Relaxed structures: CaZrCu2

In CaZrCu2, one Zr atom in 8 was replaced by Sc, Ti or Ta. All runs used one cell of 32 atoms, in which the atoms and the lattice relaxed.

Sc substituting for Zr in CaZrCu2 (P4/mmm), 1 in 8, relaxed in r2SCAN:
{"group": "I4/mmm", "cell": {"a": 9.547, "c": 13.761}, "sites": [["Ca", "4d", 0, 0.5, 0.25], ["Ca", "4e", 0, 0, 0.2517], ["Ca", "8f", 0.25, 0.25, 0.25], ["Cu", "16n", 0, 0.25, 0.0985], ["Cu", "16n", 0, 0.2525, 0.4009], ["Sc", "2b", 0, 0, 0.5], ["Zr", "2a", 0, 0, 0], ["Zr", "4c", 0, 0.5, 0], ["Zr", "8h", 0.2485, 0.2485, 0.5]]}

Sc substituting for Zr in CaZrCu2 (P4/mmm), 1 in 8, relaxed in PBEsol:
{"group": "I4/mmm", "cell": {"a": 9.445, "c": 13.646}, "sites": [["Ca", "4d", 0, 0.5, 0.25], ["Ca", "4e", 0, 0, 0.2517], ["Ca", "8f", 0.25, 0.25, 0.25], ["Cu", "16n", 0, 0.2498, 0.1], ["Cu", "16n", 0, 0.2518, 0.3999], ["Sc", "2b", 0, 0, 0.5], ["Zr", "2a", 0, 0, 0], ["Zr", "4c", 0, 0.5, 0], ["Zr", "8h", 0.2489, 0.2489, 0.5]]}

Ti substituting for Zr in CaZrCu2 (P4/mmm), 1 in 8, spin-polarized, relaxed in r2SCAN:
{"group": "I4/mmm", "cell": {"a": 9.464, "c": 13.816}, "sites": [["Ca", "4d", 0, 0.5, 0.25], ["Ca", "4e", 0, 0, 0.2518], ["Ca", "8f", 0.25, 0.25, 0.25], ["Cu", "16n", 0, 0.2399, 0.4009], ["Cu", "16n", 0, 0.2482, 0.1005], ["Ti", "2b", 0, 0, 0.5], ["Zr", "2a", 0, 0, 0], ["Zr", "4c", 0, 0.5, 0], ["Zr", "8h", 0.248, 0.248, 0.5]]}

Ti substituting for Zr in CaZrCu2 (P4/mmm), 1 in 8, spin-polarized, relaxed in PBEsol:
{"group": "I4/mmm", "cell": {"a": 9.391, "c": 13.643}, "sites": [["Ca", "4d", 0, 0.5, 0.25], ["Ca", "4e", 0, 0, 0.2515], ["Ca", "8f", 0.25, 0.25, 0.25], ["Cu", "16n", 0, 0.2386, 0.4011], ["Cu", "16n", 0, 0.2484, 0.1009], ["Ti", "2b", 0, 0, 0.5], ["Zr", "2a", 0, 0, 0], ["Zr", "4c", 0, 0.5, 0], ["Zr", "8h", 0.2487, 0.2487, 0.5]]}

Ta substituting for Zr in CaZrCu2 (P4/mmm), 1 in 8, relaxed in r2SCAN:
{"group": "I4/mmm", "cell": {"a": 9.501, "c": 13.751}, "sites": [["Ca", "4d", 0, 0.5, 0.25], ["Ca", "4e", 0, 0, 0.2501], ["Ca", "8f", 0.25, 0.25, 0.25], ["Cu", "16n", 0, 0.2366, 0.4012], ["Cu", "16n", 0, 0.2483, 0.099], ["Ta", "2b", 0, 0, 0.5], ["Zr", "2a", 0, 0, 0], ["Zr", "4c", 0, 0.5, 0], ["Zr", "8h", 0.2483, 0.2483, 0.5]]}

Ta substituting for Zr in CaZrCu2 (P4/mmm), 1 in 8, relaxed in PBEsol:
{"group": "I4/mmm", "cell": {"a": 9.39, "c": 13.662}, "sites": [["Ca", "4d", 0, 0.5, 0.25], ["Ca", "4e", 0, 0, 0.2501], ["Ca", "8f", 0.25, 0.25, 0.25], ["Cu", "16n", 0, 0.238, 0.3997], ["Cu", "16n", 0, 0.2485, 0.1006], ["Ta", "2b", 0, 0, 0.5], ["Zr", "2a", 0, 0, 0], ["Zr", "4c", 0, 0.5, 0], ["Zr", "8h", 0.2485, 0.2485, 0.5]]}
